Relaxed structures: TiNbVN3

In TiNbVN3, every V atom was replaced by Cr, Mo or W. Each began in the structure of TiNbVN3, and the atoms and the lattice relaxed within its symmetry.

TiNbVN3 (Imm2), spin-polarized, unstable to distortion according to a learned potential, relaxed in TPSS (VASP):
{"group": "Imm2", "cell": {"a": 3.012, "b": 4.308, "c": 9.142}, "sites": [["N", "2a", 0, 0, 0.0101], ["N", "2a", 0, 0, 0.3338], ["N", "2a", 0, 0, 0.6542], ["Nb", "2b", 0, 0.5, 0.3293], ["Ti", "2b", 0, 0.5, 0.9993], ["V", "2b", 0, 0.5, 0.6733]]}

TiNbCrN3 (Imm2), spin-polarized, unstable to distortion according to a learned potential, relaxed in TPSS (VASP):
{"group": "Imm2", "cell": {"a": 3.02, "b": 4.311, "c": 9.104}, "sites": [["Cr", "2b", 0, 0.5, 0.6686], ["N", "2a", 0, 0, 0.0133], ["N", "2a", 0, 0, 0.3297], ["N", "2a", 0, 0, 0.6569], ["Nb", "2b", 0, 0.5, 0.3312], ["Ti", "2b", 0, 0.5, 0.0004]]}

TiNbMoN3 (Imm2), unstable to distortion according to a learned potential, relaxed in TPSS (VASP):
{"group": "Imm2", "cell": {"a": 3.023, "b": 4.332, "c": 9.426}, "sites": [["Mo", "2b", 0, 0.5, 0.6795], ["N", "2a", 0, 0, 0.0015], ["N", "2a", 0, 0, 0.3465], ["N", "2a", 0, 0, 0.6489], ["Nb", "2b", 0, 0.5, 0.3213], ["Ti", "2b", 0, 0.5, 0.0023]]}

TiNbWN3 (Imm2), unstable to distortion according to a learned potential, relaxed in TPSS (VASP):
{"group": "Imm2", "cell": {"a": 3.018, "b": 4.333, "c": 9.422}, "sites": [["N", "2a", 0, 0, 0.0073], ["N", "2a", 0, 0, 0.3445], ["N", "2a", 0, 0, 0.6487], ["Nb", "2b", 0, 0.5, 0.3225], ["Ti", "2b", 0, 0.5, 0.9976], ["W", "2b", 0, 0.5, 0.6794]]}
